Relaxed structures: GaBP2

One point defect at a time was put into GaBP2: B-on-Ga antisite (site 1 of 2); P-on-Ga antisite (site 1 of 2); Ga vacancy (site 2 of 2). The perfect cell has 32 atoms. Its lattice was held, and the atoms relaxed.

A neutral B-on-Ga antisite (site 1 of 2) in GaBP2 (P3m1), 32-atom cell, relaxed in r2SCAN (VASP):
{"group": "P3m1", "cell": {"a": 7.017, "c": 11.838}, "sites": [["B", "1a", 0, 0, 0.2675], ["B", "1b", "1/3", "2/3", 0.0109], ["B", "1b", "1/3", "2/3", 0.4868], ["B", "3d", 0.0011, 0.5005, 0.2613], ["B", "3d", 0.3347, 0.1673, 0.4892], ["Ga", "1a", 0, 0, 0.7348], ["Ga", "3d", 0.0064, 0.5032, 0.7442], ["Ga", "3d", 0.3312, 0.1656, 0.0149], ["P", "1a", 0, 0, 0.4368], ["P", "1a", 0, 0, 0.9303], ["P", "1b", "1/3", "2/3", 0.1956], ["P", "1b", "1/3", "2/3", 0.6543], ["P", "3d", 0.0023, 0.5011, 0.4323], ["P", "3d", 0.0311, 0.5155, 0.9451], ["P", "3d", 0.3324, 0.1662, 0.2127], ["P", "3d", 0.3382, 0.1691, 0.6586]]}

A neutral B-on-Ga antisite (site 1 of 2) in GaBP2 (P3m1), 32-atom cell, relaxed in PBEsol (Quantum ESPRESSO):
{"group": "P3m1", "cell": {"a": 6.979, "c": 11.821}, "sites": [["B", "1a", 0, 0, 0.0128], ["B", "1a", 0, 0, 0.4858], ["B", "1c", "2/3", "1/3", 0.2676], ["B", "3d", 0.0016, 0.5008, 0.4882], ["B", "3d", 0.1659, 0.3318, 0.2611], ["Ga", "1c", "2/3", "1/3", 0.7341], ["Ga", "3d", 0.1632, 0.3263, 0.7449], ["Ga", "3d", 0.5011, 0.0022, 0.0158], ["P", "1a", 0, 0, 0.1958], ["P", "1a", 0, 0, 0.6529], ["P", "1c", "2/3", "1/3", 0.437], ["P", "1c", "2/3", "1/3", 0.9293], ["P", "3d", 0.0058, 0.5029, 0.6574], ["P", "3d", 0.1505, 0.3009, 0.9456], ["P", "3d", 0.1655, 0.3311, 0.4322], ["P", "3d", 0.5006, 0.0012, 0.2137]]}

A neutral P-on-Ga antisite (site 1 of 2) in GaBP2 (P3m1), 32-atom cell, relaxed in r2SCAN (VASP):
{"group": "P3m1", "cell": {"a": 7.017, "c": 11.838}, "sites": [["B", "1a", 0, 0, 0.4889], ["B", "1c", "2/3", "1/3", 0.2665], ["B", "3d", 0.1644, 0.3288, 0.2699], ["B", "3d", 0.5005, 0.0011, 0.4887], ["Ga", "1c", "2/3", "1/3", 0.7391], ["Ga", "3d", 0.1683, 0.3367, 0.7335], ["Ga", "3d", 0.501, 0.0021, 0.0196], ["P", "1a", 0, 0, 0.2283], ["P", "1a", 0, 0, 0.656], ["P", "1a", 0, 0, 0.9983], ["P", "1c", "2/3", "1/3", 0.4347], ["P", "1c", "2/3", "1/3", 0.9347], ["P", "3d", 0.0004, 0.5002, 0.2169], ["P", "3d", 0.1655, 0.3311, 0.9284], ["P", "3d", 0.1673, 0.3346, 0.437], ["P", "3d", 0.5016, 0.0032, 0.6545]]}

A neutral P-on-Ga antisite (site 1 of 2) in GaBP2 (P3m1), 32-atom cell, relaxed in PBEsol (Quantum ESPRESSO):
{"group": "P3m1", "cell": {"a": 6.979, "c": 11.821}, "sites": [["B", "1a", 0, 0, 0.4866], ["B", "1c", "2/3", "1/3", 0.2669], ["B", "3d", 0.1653, 0.3305, 0.2684], ["B", "3d", 0.501, 0.002, 0.4867], ["Ga", "1c", "2/3", "1/3", 0.7381], ["Ga", "3d", 0.1679, 0.3357, 0.7341], ["Ga", "3d", 0.5016, 0.0033, 0.0214], ["P", "1a", 0, 0, 0.0059], ["P", "1a", 0, 0, 0.2271], ["P", "1a", 0, 0, 0.6538], ["P", "1c", "2/3", "1/3", 0.4347], ["P", "1c", "2/3", "1/3", 0.9337], ["P", "3d", 0.1658, 0.3316, 0.9304], ["P", "3d", 0.1667, 0.3333, 0.4362], ["P", "3d", 0.5001, 0.0002, 0.2185], ["P", "3d", 0.5014, 0.0027, 0.6527]]}

A neutral Ga vacancy (site 2 of 2) in GaBP2 (P3m1), 32-atom cell, spin-polarized, relaxed in r2SCAN (VASP):
{"group": "P3m1", "cell": {"a": 7.017, "c": 11.838}, "sites": [["B", "1a", 0, 0, 0.2671], ["B", "1b", "1/3", "2/3", 0.4906], ["B", "3d", 0.0005, 0.5003, 0.2679], ["B", "3d", 0.3324, 0.1662, 0.4926], ["Ga", "1b", "1/3", "2/3", 0.0145], ["Ga", "3d", 0.3161, 0.1581, 0.0159], ["Ga", "3d", 0.5035, 0.007, 0.7357], ["P", "1a", 0, 0, 0.4339], ["P", "1a", 0, 0, 0.913], ["P", "1b", "1/3", "2/3", 0.2142], ["P", "1b", "1/3", "2/3", 0.657], ["P", "3d", 0.0004, 0.5002, 0.4373], ["P", "3d", 0.2934, 0.1467, 0.6572], ["P", "3d", 0.3331, 0.1665, 0.2147], ["P", "3d", 0.5024, 0.0047, 0.9331]]}

A neutral Ga vacancy (site 2 of 2) in GaBP2 (P3m1), 32-atom cell, spin-polarized, relaxed in PBEsol (Quantum ESPRESSO):
{"group": "P3m1", "cell": {"a": 6.979, "c": 11.821}, "sites": [["B", "1a", 0, 0, 0.2667], ["B", "1b", "1/3", "2/3", 0.4901], ["B", "3d", 0.0005, 0.5002, 0.2685], ["B", "3d", 0.3301, 0.1651, 0.4925], ["Ga", "1b", "1/3", "2/3", 0.0155], ["Ga", "3d", 0.3136, 0.1568, 0.017], ["Ga", "3d", 0.506, 0.012, 0.7339], ["P", "1a", 0, 0, 0.4333], ["P", "1a", 0, 0, 0.9078], ["P", "1b", "1/3", "2/3", 0.2157], ["P", "1b", "1/3", "2/3", 0.6565], ["P", "3d", 0.0001, 0.5, 0.4384], ["P", "3d", 0.278, 0.139, 0.6578], ["P", "3d", 0.3328, 0.1664, 0.2158], ["P", "3d", 0.5029, 0.0058, 0.9322]]}
